Crystal record: NaSr2InI4Br2 (P1)

This crystal was derived from NaSr2InBr6 (R3) by replacing 66.7% of the Br by I in an ordered pattern.

We optimised the atoms and lattice with plane-wave r2SCAN. We then ran the hybrid HSE06 on the result. For comparison we relaxed it with PBEsol.

Computing times, on virtual CPUs of a shared AMD EPYC server
Method | k-points | One run
r2SCAN | 4×4×4 | 3.6 min on 1 CPU
PBEsol | 4×4×4 | 1.8 min on 1 CPU
r2SCAN+D3(BJ)-ATM | 4×4×4 | 96 s on 1 CPU
HSE06 | 2×2×2 | 59 s on 1 CPU
HISS | 2×2×2 | 82 s on 1 CPU
One run is the wall time to compute the 10-atom cell from scratch, at fixed geometry with those k-points, plus any analysis of its bands, orbitals and charges, which differs between methods.

Spin-orbit coupling is left out of the properties listed below, though the crystal holds I. The formation energy's elemental references include the Br2 molecule and the I2 molecule.

data_NaSr2InI4Br2
_symmetry_space_group_name_H-M 'P1'
_symmetry_Int_Tables_number 1
_cell_length_a 8.035
_cell_length_b 8.213
_cell_length_c 8.567
_cell_angle_alpha 93.69
_cell_angle_beta 115.36
_cell_angle_gamma 118.18
loop_
_atom_site_label
_atom_site_fract_x
_atom_site_fract_y
_atom_site_fract_z
Na1 0.0289 0.0323 0.9986
I1 0.1135 0.7226 0.1999
I2 0.7853 0.0747 0.1882
Br1 0.4838 0.4087 0.186
Br2 0.7697 0.1635 0.7073
I3 0.1192 0.9363 0.6927
I4 0.5057 0.5844 0.6993
Sr1 0.6024 0.7947 0.4089
Sr2 0.6263 0.315 0.9272
In1 0.9871 0.4787 0.5249

Property | r2SCAN | HSE06 | PBEsol
Band gap (eV) | 3.57 | 3.98 | 3.11
Formation energy (eV/atom) | −1.801 | n/a | −1.607
Volume per atom (Å³) | 42.44 | n/a | 40.69
Mean static permittivity | 9.3 | n/a | 9.0
Bulk modulus (GPa) | n/a | n/a | 17
Harmonic-mean electron mass (m_e) | 0.982 | n/a | 0.876

In r2SCAN the gap is nearly direct; the valence edge is mainly I p and In s.

At 0 K, r2SCAN finds no imaginary vibration at the zone centre. Its r2SCAN energy of mixing from NaSr2InBr6 and NaSr2InI6 in the R3 structure is +7 meV/atom.